Relaxed structures from a DFT study of As on O's site in GeO2 (P42/mnm)

They can include metastable forms and reference structures, such as a clean host or a free molecule. Learned potentials proposed many of the starting structures, and made any amorphous part.

A periodic cell (AsGe78O155, charge -1), relaxed in r2SCAN:
234
Lattice="0 13.235 2.8701 -13.235 0 2.8701 8.8233 4.4117 11.4803" pbc="T T T"
O -5.251 0.865 1.43
O -0.888 5.302 1.437
O -0.993 0.819 1.532
Ge -2.233 2.231 1.453
As -11.542 0.803 2.871
O -7.399 1.348 2.868
O -3.11 1.389 2.892
O -5.738 3.087 2.869
O -1.355 3.083 2.882
Ge -4.409 4.429 2.874
Ge -0.022 4.449 2.887
Ge -8.788 4.45 2.87
O -7.457 5.775 2.87
O -3.068 5.777 2.871
O 1.344 5.784 2.878
O -1.357 7.496 2.871
Ge -4.42 8.819 2.87
Ge -0.001 8.834 2.871
O -3.084 10.146 2.87
O 1.33 1.357 2.956
Ge -6.601 2.22 4.311
Ge -2.208 2.212 4.313
Ge 2.195 2.195 4.336
O -12.408 3.638 4.327
O -7.936 3.577 4.321
O -3.542 3.579 4.309
O 0.853 3.575 4.315
O -9.651 5.319 4.325
O -5.265 5.293 4.307
O -0.866 5.294 4.316
Ge -11.022 6.632 4.31
Ge -6.613 6.633 4.31
Ge -2.21 6.635 4.304
Ge 2.209 6.635 4.308
O -7.962 7.964 4.309
O -3.56 7.964 4.309
O 0.849 7.97 4.308
O -9.677 9.678 4.297
O -5.267 9.676 4.308
O -0.867 9.687 4.312
Ge -6.602 11.02 4.311
Ge -2.248 10.991 4.34
O -3.554 12.373 4.311
O -9.457 0.941 4.356
Ge -11.021 2.353 4.366
O 0.74 12.223 4.411
O -5.737 3.085 5.741
O -1.344 3.074 5.745
O 3.059 3.07 5.747
Ge -8.803 4.439 5.746
Ge -4.404 4.427 5.738
Ge 0.005 4.421 5.744
O -7.461 5.773 5.747
O -3.061 5.772 5.738
O 1.348 5.771 5.739
O -10.175 7.499 5.746
O -5.758 7.484 5.746
O -1.35 7.491 5.738
O 3.064 7.487 5.746
Ge -8.823 8.841 5.743
Ge -4.42 8.814 5.747
Ge 0.006 8.831 5.747
O -7.451 10.149 5.743
O -11.883 10.16 5.74
O -10.077 11.788 5.739
O -5.729 11.874 5.743
Ge -4.412 13.242 5.748
Ge -8.767 13.25 5.739
O -10.173 3.112 5.788
O 1.385 10.123 5.764
O -3.085 10.15 5.765
O -1.389 11.874 5.764
Ge 0.009 13.223 5.771
Ge -6.597 2.22 7.174
Ge -2.202 2.215 7.179
O -7.958 3.565 7.178
O -3.547 3.562 7.17
O 0.864 3.564 7.18
O 5.262 3.554 7.165
O -9.672 5.293 7.179
O -5.267 5.282 7.172
O -0.85 5.282 7.172
O 3.543 5.269 7.168
Ge -6.617 6.627 7.183
Ge -2.199 6.626 7.165
Ge 2.209 6.623 7.173
O -7.963 7.967 7.176
O -3.554 7.961 7.177
O 0.851 7.955 7.182
O -9.679 9.681 7.185
O -5.267 9.677 7.184
O -0.857 9.685 7.182
O 3.568 9.699 7.177
Ge -11.044 11.032 7.184
Ge -6.602 11.024 7.177
Ge -2.21 11.034 7.191
Ge 2.212 11.036 7.171
O -7.917 12.35 7.175
O -3.553 12.382 7.186
O 0.847 12.36 7.208
O -5.262 14.1 7.185
O -0.878 14.084 7.196
O -5.757 3.071 8.603
O -1.337 3.074 8.61
O 3.07 3.066 8.613
Ge -8.826 4.419 8.607
Ge -4.41 4.417 8.598
Ge 0.009 4.425 8.609
Ge 4.414 4.417 8.601
O -7.479 5.767 8.608
O -3.06 5.757 8.582
O 1.364 5.765 8.609
O 5.715 5.794 8.587
O -5.757 7.481 8.612
O -1.348 7.483 8.604
O 3.078 7.488 8.602
Ge -8.819 8.833 8.609
Ge -4.405 8.823 8.612
Ge 0.007 8.829 8.611
Ge 4.42 8.839 8.602
O -7.465 10.17 8.614
O -3.061 10.172 8.617
O 1.36 10.169 8.609
O -10.17 11.906 8.608
O -5.745 11.889 8.617
O -1.35 11.892 8.623
O 3.066 11.9 8.606
Ge -8.777 13.233 8.61
Ge -4.409 13.243 8.616
Ge -0.006 13.239 8.624
Ge 4.409 13.251 8.607
O -7.409 14.58 8.637
O -3.064 14.595 8.619
O 1.341 14.585 8.64
O -3.559 3.535 10.013
O 0.875 3.55 10.037
O -5.285 5.26 10.026
O -0.827 5.28 10.038
O 3.574 5.276 10.036
Ge -6.618 6.619 10.041
Ge -2.209 6.603 10.015
Ge 2.233 6.631 10.037
Ge 6.592 6.64 10.027
O -7.96 7.978 10.039
O -3.555 7.978 10.039
O 0.873 7.974 10.041
O 5.276 7.99 10.045
O -5.272 9.697 10.037
O -0.84 9.7 10.041
O 3.559 9.699 10.036
Ge -6.614 11.039 10.043
Ge 2.209 11.039 10.034
O -3.547 12.381 10.046
O 5.261 12.382 10.037
O -9.66 14.106 10.049
O 3.548 14.099 10.043
Ge -2.2 11.037 10.051
O -7.958 12.378 10.052
O 0.858 12.378 10.052
O -5.249 14.105 10.055
O -0.855 14.102 10.053
Ge 2.206 15.449 10.057
Ge -4.399 4.397 11.45
O -3.074 5.764 11.395
O -1.344 7.522 11.432
Ge 0.055 4.407 11.477
Ge 4.412 4.41 11.478
Ge 8.496 4.389 11.48
O 1.424 5.755 11.45
O 5.761 5.764 11.478
O -5.767 7.492 11.47
O 3.093 7.496 11.474
O 7.493 7.457 11.48
Ge 0.027 8.846 11.474
Ge -4.43 8.854 11.467
Ge 4.412 8.851 11.477
O -7.473 10.183 11.476
O -3.061 10.185 11.475
O 1.368 10.182 11.473
O 5.749 10.194 11.475
O -5.758 11.901 11.476
O -1.347 11.907 11.481
O 3.064 11.896 11.473
Ge -4.4 13.24 11.481
Ge 0.004 13.241 11.484
Ge 4.397 13.231 11.473
O -7.469 14.587 11.476
O -3.046 14.581 11.48
O 1.354 14.583 11.484
O 5.738 14.561 11.456
O -5.402 5.23 12.817
O -0.629 5.351 12.86
Ge 2.225 6.631 12.907
Ge -2.192 6.761 12.854
O -3.582 8.044 12.897
O 0.892 7.987 12.899
O 5.278 7.996 12.91
O -5.297 9.711 12.913
O -0.823 9.727 12.895
O 3.559 9.704 12.916
Ge -2.197 11.037 12.914
Ge 2.213 11.043 12.911
Ge -6.624 11.053 12.911
Ge 6.608 11.052 12.912
O -3.559 12.367 12.91
O 0.864 12.377 12.916
O 5.259 12.379 12.911
O -5.265 14.098 12.91
O -0.836 14.106 12.914
O 3.551 14.091 12.911
O 7.958 14.098 12.908
Ge -6.62 15.442 12.901
Ge -2.192 15.446 12.915
Ge 2.214 15.438 12.919
Ge 6.577 15.4 12.881
O 5.267 16.781 12.906
O -1.302 7.623 14.35
O -5.769 11.91 14.347
O -1.345 11.899 14.349
Ge -4.404 13.241 14.344
O -3.022 14.533 14.325
O 1.364 14.573 14.349
O 7.379 16.239 14.35
O -5.802 16.287 14.326
O 3.083 16.29 14.347
Ge -4.437 8.865 14.351
O -3.061 10.188 14.353
O 3.065 11.898 14.35
Ge 0.005 13.24 14.353
O -1.34 16.315 14.35
O -3.67 16.633 15.68
O -3.562 12.379 15.786
Ge -2.219 15.442 15.774
O 0.91 16.759 15.785

A periodic cell (AsGe78O155, charge +1), relaxed in r2SCAN:
234
Lattice="0 13.235 2.8701 -13.235 0 2.8701 8.8233 4.4117 11.4803" pbc="T T T"
O -5.259 0.86 1.432
O -0.91 5.26 1.417
O -1.02 0.705 1.544
Ge -2.218 2.132 1.5
O -7.48 1.368 2.866
O -3.124 1.381 2.92
O 1.333 1.378 2.938
O -1.306 3.035 2.865
O -10.092 3.093 2.868
O -5.731 3.06 2.86
Ge -4.387 4.41 2.866
Ge -0.003 4.462 2.885
O -3.068 5.772 2.865
O 1.336 5.832 2.885
O -5.75 7.465 2.866
O -1.345 7.472 2.866
Ge -0.006 8.822 2.872
O -1.447 11.747 2.87
Ge -0.133 12.891 2.87
O -9.704 0.861 4.299
Ge -6.612 2.218 4.302
Ge -2.195 2.214 4.328
O -7.943 3.581 4.313
O -3.528 3.572 4.302
O 0.87 3.59 4.313
O -12.272 3.773 4.345
O -9.675 5.291 4.313
O -5.269 5.268 4.296
O -0.873 5.278 4.31
Ge -6.606 6.62 4.305
Ge -2.216 6.63 4.303
Ge 2.213 6.641 4.319
Ge -10.992 6.67 4.328
O -7.942 7.977 4.307
O -3.561 7.968 4.307
O 0.867 7.989 4.312
O -9.665 9.686 4.313
O -5.289 9.674 4.312
O -0.882 9.666 4.311
Ge -6.617 11.033 4.311
Ge -2.274 10.96 4.348
O 0.841 12.324 4.349
O -3.546 12.383 4.313
Ge 2.188 2.206 4.352
Ge -10.935 2.307 4.407
O -7.493 1.366 5.733
O -5.749 3.064 5.733
O -1.333 3.072 5.747
Ge -4.408 4.417 5.732
Ge 0.009 4.428 5.747
O -7.468 5.781 5.74
O -3.067 5.767 5.733
O 1.347 5.781 5.745
O -5.755 7.471 5.742
O -1.344 7.479 5.734
Ge -8.797 8.832 5.746
Ge -4.433 8.809 5.747
Ge 0.002 8.826 5.748
O -11.905 10.193 5.741
O -7.478 10.188 5.747
O -10.189 11.907 5.74
O -5.76 11.89 5.742
Ge -8.813 13.243 5.739
O -10.124 3.089 5.812
O 3.069 3.066 5.754
Ge -8.794 4.45 5.75
O -10.144 7.502 5.759
O 3.079 7.487 5.75
O -3.103 10.153 5.773
O 1.358 10.159 5.75
O -1.35 11.829 5.755
Ge -4.424 13.232 5.753
Ge -0.007 13.225 5.784
Ge -6.619 2.211 7.165
Ge -2.199 2.212 7.179
O -7.947 3.576 7.18
O -3.548 3.558 7.163
O 0.87 3.569 7.181
O 5.272 3.556 7.17
O -9.676 5.29 7.18
O -5.276 5.268 7.163
O -0.854 5.28 7.175
O 3.539 5.262 7.17
Ge -6.611 6.623 7.18
Ge -2.205 6.623 7.159
Ge 2.216 6.626 7.181
O -7.946 7.98 7.184
O -3.555 7.967 7.175
O 0.868 7.967 7.182
O -9.67 9.687 7.176
O -5.284 9.679 7.181
O -0.861 9.673 7.184
O 3.564 9.68 7.182
Ge -11.01 11.009 7.185
Ge -6.615 11.038 7.183
Ge -2.206 11.027 7.191
Ge 2.215 11.022 7.177
O -7.967 12.391 7.175
O -3.554 12.381 7.18
O 0.862 12.371 7.195
O -5.291 14.087 7.181
O -0.877 14.078 7.204
O -5.754 3.058 8.596
O -1.34 3.071 8.609
O 3.071 3.063 8.619
Ge -8.821 4.42 8.61
Ge -4.414 4.406 8.589
Ge 0.006 4.42 8.61
Ge 4.401 4.406 8.6
O -7.481 5.774 8.605
O -3.073 5.76 8.579
O 1.359 5.769 8.616
O 5.7 5.79 8.564
O -5.743 7.475 8.608
O -1.344 7.477 8.596
O 3.103 7.467 8.618
Ge -8.811 8.832 8.618
Ge -4.407 8.832 8.607
Ge 0.006 8.825 8.61
Ge 4.441 8.822 8.611
O -7.481 10.189 8.612
O -3.068 10.181 8.615
O 1.357 10.17 8.611
O -10.17 11.89 8.612
O -5.756 11.893 8.612
O -1.342 11.889 8.617
O 3.076 11.882 8.608
Ge -8.827 13.239 8.615
Ge -4.412 13.247 8.611
Ge 0 13.233 8.63
Ge 4.407 13.244 8.606
O -3.069 14.598 8.617
O 1.333 14.593 8.639
O -3.552 3.547 10.025
O 0.869 3.563 10.047
O -5.289 5.251 10.016
O -0.855 5.275 10.038
Ge 6.606 6.542 9.985
Ge -6.606 6.621 10.028
Ge -2.222 6.613 9.997
Ge 2.218 6.623 10.045
O -7.932 7.984 10.046
O -3.543 7.995 10.04
O 0.887 7.982 10.039
O -5.285 9.685 10.041
O -0.847 9.697 10.04
O 3.572 9.661 10.042
Ge -6.621 11.045 10.045
Ge -2.202 11.047 10.043
Ge 2.219 11.027 10.034
O -7.962 12.389 10.045
O -3.548 12.396 10.039
O 5.264 12.387 10.038
O -9.691 14.095 10.049
O -5.279 14.095 10.042
O 3.534 14.088 10.041
O 3.568 5.269 10.052
O 5.365 7.977 10.07
O 0.875 12.38 10.051
O -0.855 14.098 10.054
Ge 2.206 15.449 10.058
Ge -4.419 4.397 11.437
O -3.076 5.785 11.411
O -1.298 7.498 11.406
O 5.718 14.565 11.445
Ge 0.001 4.414 11.472
Ge 4.407 4.4 11.482
O 1.349 5.771 11.482
O 5.79 5.794 11.482
O 7.914 7.207 11.481
O -5.716 7.442 11.488
O 3.1 7.465 11.477
Ge 4.435 8.82 11.477
Ge -4.416 8.868 11.467
Ge 0.033 8.857 11.467
O -7.474 10.183 11.48
O -3.074 10.235 11.47
O 1.371 10.179 11.475
O 5.739 10.199 11.476
O -5.751 11.886 11.479
O -1.322 11.909 11.468
O 3.078 11.87 11.474
Ge -4.409 13.243 11.475
Ge 0.018 13.249 11.483
Ge 4.385 13.227 11.473
O -7.486 14.591 11.469
O -3.062 14.591 11.477
O 1.348 14.596 11.486
O -5.431 5.115 12.807
Ge -2.11 6.715 12.811
O -0.874 5.272 12.916
Ge 2.215 6.628 12.91
O 0.884 7.99 12.901
O 5.361 7.978 12.89
O -3.448 8.181 12.877
O -5.321 9.671 12.932
O -0.848 9.701 12.903
O 3.569 9.661 12.913
Ge 2.22 11.029 12.91
Ge -6.633 11.055 12.914
Ge -2.168 11.08 12.898
Ge 6.598 11.052 12.908
O -3.538 12.399 12.908
O 0.882 12.385 12.913
O 5.262 12.387 12.91
O -5.279 14.084 12.905
O -0.843 14.101 12.916
O 3.533 14.084 12.912
O 7.941 14.077 12.909
Ge -6.619 15.437 12.893
Ge -2.196 15.44 12.909
Ge 2.205 15.445 12.92
Ge 6.549 15.371 12.871
O 5.28 16.794 12.911
As -3.684 6.088 14.349
Ge 0.028 8.853 14.348
Ge -4.328 9.003 14.35
O 1.359 10.184 14.346
O -5.749 11.888 14.347
Ge -4.406 13.244 14.343
Ge 0.023 13.246 14.349
O -3.051 14.575 14.341
O -5.763 16.239 14.333
O -1.345 16.304 14.348
O -3.04 10.291 14.352
O -1.312 11.913 14.353
Ge 4.387 13.225 14.352
O 1.348 14.596 14.356
O 5.706 14.558 14.35
O 3.071 16.296 14.355
O -3.57 16.734 15.743
O -3.537 12.408 15.789
Ge -2.184 15.42 15.777
O 0.86 16.801 15.784

A periodic cell (AsGe78O155, charge +3), relaxed in r2SCAN:
234
Lattice="0 13.235 2.8701 -13.235 0 2.8701 8.8233 4.4117 11.4803" pbc="T T T"
O -5.234 0.875 1.413
O -0.847 5.237 1.434
Ge -2.278 2.36 1.534
O -1.018 0.947 1.681
As -12.092 0.231 2.868
O -7.455 1.352 2.864
O -3.146 1.426 2.907
O 1.362 1.351 2.859
O -10.209 3.017 2.869
O -5.764 3.072 2.869
O -1.385 3.141 2.93
Ge -8.787 4.441 2.87
Ge -4.439 4.433 2.892
Ge 0.008 4.421 2.891
O -3.062 5.743 2.864
O -1.344 7.458 2.863
Ge -4.431 8.791 2.868
Ge 0.005 8.801 2.867
O -3.098 10.125 2.868
O -1.425 11.793 2.868
O -9.678 0.871 4.304
Ge -6.604 2.207 4.314
Ge -2.229 2.215 4.347
O -12.386 3.467 4.288
O -7.984 3.536 4.302
O 0.859 3.539 4.31
O -3.57 3.567 4.316
O -9.688 5.238 4.304
O -5.282 5.279 4.315
O -0.839 5.286 4.316
Ge -11.022 6.608 4.305
Ge -6.611 6.62 4.306
Ge -2.205 6.608 4.304
Ge 2.215 6.607 4.31
O -3.557 7.95 4.305
O -7.958 7.951 4.296
O 0.87 7.963 4.299
O -9.656 9.659 4.317
O -5.271 9.668 4.31
O -0.86 9.666 4.294
Ge -2.257 10.934 4.334
Ge -6.622 10.995 4.315
O -3.539 12.372 4.308
O 0.959 12.399 4.331
Ge 2.204 2.194 4.351
Ge -10.91 2.299 4.412
O -5.764 3.066 5.745
Ge -4.412 4.414 5.747
Ge 0.003 4.412 5.749
O -11.874 5.737 5.732
O -7.47 5.766 5.735
O -3.061 5.754 5.738
O 1.353 5.755 5.738
O -10.163 7.46 5.738
O -5.764 7.473 5.74
O -1.348 7.477 5.733
O 3.067 7.48 5.737
Ge -8.794 8.781 5.741
Ge -4.421 8.797 5.744
Ge -0.001 8.806 5.74
O -11.877 10.179 5.737
O -7.48 10.162 5.747
O 1.335 10.178 5.738
O -5.765 11.89 5.73
O -1.327 11.86 5.714
O -10.231 11.959 5.737
Ge -4.415 13.241 5.749
Ge -8.758 13.252 5.739
O -10.139 3.096 5.814
O -1.353 3.069 5.756
O 3.074 3.055 5.756
Ge -8.784 4.438 5.758
O -3.077 10.15 5.768
Ge -0.015 13.232 5.794
Ge -6.615 2.197 7.178
O -3.556 3.55 7.176
O -7.948 3.558 7.184
O 0.864 3.55 7.178
O 5.292 3.564 7.189
O -9.669 5.274 7.182
O -5.273 5.27 7.17
O -0.851 5.273 7.178
O 3.54 5.256 7.171
Ge -6.607 6.614 7.175
Ge -2.201 6.615 7.162
Ge 2.208 6.614 7.171
O -7.956 7.953 7.178
O -3.555 7.953 7.175
O 0.864 7.963 7.173
O -9.657 9.665 7.159
O -5.268 9.677 7.171
O -0.855 9.681 7.166
O 3.541 9.687 7.159
Ge -10.98 10.952 7.199
Ge -6.604 11.02 7.178
Ge -2.195 11.03 7.184
Ge 2.208 11.034 7.177
O -7.974 12.371 7.171
O -3.538 12.385 7.168
O 0.862 12.388 7.182
O -5.287 14.08 7.182
O -0.868 14.104 7.199
O -5.749 3.057 8.612
O -1.345 3.063 8.615
O 3.071 3.06 8.626
Ge -8.818 4.406 8.616
Ge -4.414 4.407 8.594
Ge 0.006 4.409 8.607
Ge 4.406 4.419 8.605
O -3.064 5.748 8.596
O -7.479 5.759 8.599
O 1.359 5.754 8.615
O 5.68 5.837 8.577
O -5.758 7.481 8.601
O -1.343 7.476 8.595
O 3.07 7.474 8.608
Ge -8.811 8.815 8.611
Ge -4.405 8.825 8.603
Ge 0.003 8.826 8.601
Ge 4.381 8.845 8.587
O -7.478 10.173 8.606
O -3.055 10.166 8.608
O 1.342 10.18 8.601
O -10.144 11.867 8.612
O -5.759 11.886 8.606
O -1.345 11.892 8.61
O 3.059 11.897 8.605
Ge -8.808 13.22 8.627
Ge -4.413 13.226 8.615
Ge -0.013 13.242 8.63
Ge 4.415 13.235 8.615
O -7.484 14.582 8.608
O -3.077 14.581 8.629
O 1.341 14.576 8.628
Ge 6.546 6.773 9.949
O 0.871 3.548 10.039
O -3.543 3.557 10.041
O -5.273 5.275 10.022
O -0.857 5.266 10.046
Ge -6.633 6.624 10.011
Ge -2.207 6.608 10
Ge 2.202 6.623 10.04
O -7.971 7.979 10.039
O -3.552 7.952 10.042
O 0.871 7.976 10.036
O -5.249 9.698 10.032
O -0.847 9.694 10.035
O 3.534 9.705 10.027
Ge -6.612 11.023 10.044
Ge -2.205 11.025 10.044
Ge 2.19 11.05 10.031
O -3.553 12.365 10.05
O 0.848 12.377 10.05
O 5.265 12.362 10.043
O -9.686 14.087 10.044
O -5.275 14.082 10.048
O 3.548 14.087 10.046
O 3.59 5.286 10.071
O 5.212 7.992 10.067
O -7.955 12.374 10.056
O -0.871 14.092 10.057
Ge -2.211 15.442 10.058
Ge 2.21 15.441 10.06
Ge -4.423 4.404 11.427
O -1.315 7.51 11.407
O -5.792 7.551 11.425
O 5.745 14.559 11.45
Ge 4.351 4.336 11.481
Ge 0.014 4.393 11.463
Ge 7.688 4.716 11.479
O 5.955 5.629 11.481
O -3.046 5.761 11.491
O 1.356 5.754 11.482
O 7.474 7.437 11.481
O 3.051 7.498 11.476
Ge -4.402 8.834 11.461
Ge 0.033 8.858 11.462
Ge 4.351 8.889 11.477
O -3.049 10.143 11.49
O -7.472 10.153 11.48
O 1.354 10.179 11.48
O 5.762 10.156 11.477
O -5.753 11.87 11.485
O -1.347 11.873 11.483
O 3.056 11.883 11.474
Ge -4.413 13.227 11.48
Ge -0.014 13.233 11.481
Ge 4.393 13.213 11.473
O -7.479 14.584 11.483
O -3.07 14.58 11.488
O 1.34 14.574 11.479
O -5.429 5.357 12.667
Ge -2.088 6.71 12.808
O -0.852 5.282 12.911
Ge 2.215 6.629 12.907
O -3.563 7.878 12.934
O 0.837 7.951 12.914
O 5.21 7.99 12.893
O -5.259 9.649 12.917
O -0.866 9.655 12.918
O 3.535 9.703 12.929
Ge -6.621 11.025 12.91
Ge -2.203 11.026 12.916
Ge 2.197 11.048 12.911
Ge 6.614 11.023 12.913
O -3.551 12.363 12.916
O 0.854 12.371 12.909
O 5.264 12.361 12.907
O -5.272 14.08 12.919
O -0.865 14.078 12.921
O 3.548 14.079 12.912
O 7.961 14.073 12.918
Ge 6.565 15.345 12.884
Ge -6.608 15.439 12.906
Ge -2.197 15.433 12.908
Ge 2.194 15.414 12.909
O 5.287 16.784 12.915
O 1.351 10.177 14.349
O -5.752 11.862 14.35
O 3.055 11.885 14.349
Ge -4.415 13.215 14.344
Ge 0.007 13.218 14.342
O -3.072 14.58 14.347
O -1.316 16.269 14.344
Ge -4.398 8.821 14.351
O -3.05 10.143 14.352
O -1.341 11.872 14.353
O 1.339 14.57 14.353
O -5.736 16.266 14.375
O 3.045 16.268 14.354
O -3.543 12.37 15.781
Ge -2.156 15.36 15.757
O -3.452 16.808 15.756
O 0.85 16.778 15.786

A periodic cell (AsGe78O155, atomic moments summing to 0.7 μB), relaxed in r2SCAN:
234
Lattice="0 13.235 2.8701 -13.235 0 2.8701 8.8233 4.4117 11.4803" pbc="T T T"
O -5.262 0.863 1.432
Ge -2.227 2.219 1.446
O -0.879 5.288 1.436
O -0.967 0.802 1.491
As -11.716 1.008 2.872
O -7.426 1.357 2.868
O -3.097 1.373 2.883
O 1.347 1.364 2.944
O -5.747 3.083 2.867
O -1.347 3.067 2.873
Ge -4.412 4.425 2.871
Ge -0.018 4.439 2.885
O -7.459 5.779 2.871
O -3.07 5.768 2.867
O 1.345 5.778 2.878
O -1.361 7.486 2.868
Ge -0.011 8.824 2.87
O -3.106 10.129 2.87
O -9.54 0.915 4.335
Ge -6.604 2.223 4.31
Ge -2.212 2.212 4.31
O -12.378 3.624 4.327
O -7.943 3.579 4.321
O -3.549 3.57 4.305
O 0.854 3.57 4.315
O -9.657 5.311 4.326
O -5.271 5.287 4.306
O -0.868 5.285 4.312
Ge -11.025 6.633 4.312
Ge -6.614 6.634 4.312
Ge -2.216 6.627 4.301
Ge 2.205 6.633 4.31
O -7.969 7.968 4.309
O -3.569 7.956 4.309
O 0.846 7.97 4.306
O -9.677 9.702 4.31
O -5.277 9.672 4.311
O -0.877 9.679 4.311
Ge -6.609 11.018 4.312
Ge -2.276 10.965 4.347
O -3.566 12.364 4.312
Ge 2.188 2.192 4.354
Ge -10.954 2.372 4.41
O 0.739 12.248 4.374
O -5.746 3.078 5.742
O -1.348 3.07 5.742
Ge -4.41 4.422 5.738
Ge 0 4.419 5.744
O -7.462 5.781 5.749
O -3.066 5.764 5.735
O 1.347 5.769 5.74
O -10.178 7.501 5.747
O -5.766 7.482 5.749
O -1.355 7.485 5.734
O 3.058 7.495 5.744
Ge -8.824 8.836 5.744
Ge -4.43 8.806 5.749
Ge -0.003 8.825 5.744
O -11.89 10.163 5.739
O -7.464 10.159 5.745
O -10.206 11.932 5.739
O -5.749 11.881 5.744
Ge -4.416 13.24 5.747
Ge -8.756 13.25 5.74
O -10.145 3.12 5.823
O 3.058 3.069 5.755
Ge -8.789 4.455 5.755
O -3.096 10.143 5.774
O 1.368 10.135 5.755
O -1.392 11.869 5.753
Ge -0.003 13.23 5.766
Ge -6.609 2.214 7.173
Ge -2.207 2.212 7.177
O -7.952 3.572 7.184
O -3.555 3.557 7.17
O 0.859 3.561 7.18
O 5.26 3.553 7.17
O -9.669 5.3 7.186
O -5.274 5.278 7.173
O -0.856 5.279 7.172
O 3.544 5.272 7.173
Ge -6.617 6.628 7.191
Ge -2.205 6.622 7.159
Ge 2.205 6.624 7.174
O -7.969 7.971 7.18
O -3.561 7.957 7.178
O 0.849 7.958 7.178
O -9.678 9.705 7.173
O -5.275 9.675 7.185
O -0.863 9.684 7.178
O 3.561 9.698 7.175
Ge -11.052 11.027 7.184
Ge -6.608 11.023 7.179
Ge -2.212 11.034 7.191
Ge 2.204 11.034 7.17
O -7.946 12.352 7.173
O -3.561 12.379 7.183
O 0.843 12.366 7.195
O -5.271 14.1 7.181
O -0.876 14.088 7.188
O -5.76 3.067 8.604
O -1.347 3.072 8.61
O 3.063 3.066 8.617
Ge -8.827 4.42 8.613
Ge -4.417 4.411 8.599
Ge 0.003 4.42 8.608
Ge 4.409 4.415 8.605
O -7.479 5.768 8.615
O -3.067 5.752 8.578
O 1.355 5.763 8.61
O 5.728 5.781 8.599
O -5.759 7.481 8.618
O -1.351 7.481 8.597
O 3.074 7.483 8.604
Ge -8.825 8.836 8.61
Ge -4.408 8.825 8.612
Ge 0.002 8.829 8.606
Ge 4.415 8.834 8.604
O -7.473 10.173 8.614
O -3.065 10.172 8.617
O 1.353 10.172 8.604
O -10.189 11.911 8.603
O -5.756 11.89 8.615
O -1.356 11.895 8.619
O 3.06 11.899 8.602
Ge -8.799 13.233 8.612
Ge -4.414 13.241 8.614
Ge -0.012 13.236 8.622
Ge 4.407 13.245 8.608
O -7.443 14.585 8.623
O -3.068 14.59 8.614
O 1.334 14.582 8.644
O -3.565 3.54 10.026
O 0.863 3.549 10.042
O -5.284 5.263 10.033
O -0.84 5.278 10.038
O 3.562 5.272 10.042
Ge -6.623 6.622 10.048
Ge -2.218 6.601 9.998
Ge 2.22 6.626 10.038
Ge 6.598 6.629 10.037
O -7.963 7.976 10.042
O -3.554 7.975 10.039
O 0.877 7.981 10.035
O 5.276 7.981 10.046
O -5.274 9.691 10.041
O -0.84 9.707 10.036
O 3.556 9.694 10.037
Ge -6.618 11.036 10.044
Ge -2.206 11.037 10.05
Ge 2.207 11.039 10.029
O -7.967 12.376 10.047
O -3.554 12.38 10.046
O 5.256 12.373 10.036
O -9.67 14.104 10.05
O 3.541 14.094 10.043
O 0.854 12.376 10.05
O -5.263 14.101 10.05
O -0.862 14.099 10.052
Ge 2.202 15.446 10.063
O -3.059 5.772 11.407
O -1.317 7.528 11.399
O 5.727 14.553 11.446
Ge -4.412 4.404 11.454
Ge 0.03 4.407 11.476
Ge 4.403 4.405 11.48
O 1.388 5.76 11.463
O 5.758 5.756 11.481
O 7.507 7.449 11.482
O -5.757 7.476 11.481
O 3.083 7.489 11.473
Ge -4.426 8.846 11.47
Ge 4.41 8.842 11.476
Ge 0.039 8.863 11.466
O -7.475 10.176 11.477
O -3.062 10.181 11.477
O 1.367 10.187 11.472
O 5.752 10.182 11.474
O -5.763 11.896 11.477
O -1.351 11.905 11.481
O 3.059 11.892 11.471
Ge -4.409 13.239 11.48
Ge -0.001 13.241 11.484
Ge 4.388 13.222 11.471
O -7.476 14.586 11.475
O -3.059 14.583 11.48
O 1.345 14.584 11.487
Ge -2.127 6.779 12.811
O -5.377 5.212 12.859
O -0.713 5.325 12.882
Ge 2.221 6.634 12.905
O -3.553 8.031 12.898
O 0.882 7.989 12.899
O 5.275 7.984 12.909
O -5.287 9.697 12.915
O -0.831 9.72 12.896
O 3.554 9.698 12.913
Ge -6.626 11.044 12.91
Ge -2.2 11.04 12.914
Ge 2.21 11.044 12.91
Ge 6.605 11.042 12.91
O -3.561 12.369 12.911
O 0.858 12.378 12.917
O 5.253 12.37 12.908
O -5.272 14.094 12.91
O -0.847 14.106 12.917
O 3.541 14.086 12.91
O 7.948 14.089 12.908
Ge -6.622 15.443 12.9
Ge -2.203 15.444 12.913
Ge 2.206 15.436 12.921
Ge 6.548 15.374 12.873
O 5.257 16.773 12.909
O -5.769 11.898 14.346
Ge -4.413 13.236 14.344
Ge 4.391 13.22 14.35
O -3.041 14.545 14.332
O 7.344 16.188 14.35
O -5.804 16.279 14.337
O -1.29 7.606 14.351
Ge -4.423 8.861 14.351
Ge 0.039 8.871 14.351
O -3.057 10.185 14.353
O -1.349 11.903 14.353
O 3.058 11.894 14.351
Ge -0.001 13.245 14.354
O 1.353 14.576 14.353
O -1.361 16.319 14.354
O 3.068 16.292 14.351
Ge 8.507 17.49 14.35
O -3.672 16.658 15.716
O -3.564 12.379 15.786
Ge -2.227 15.438 15.774
O 0.881 16.762 15.788
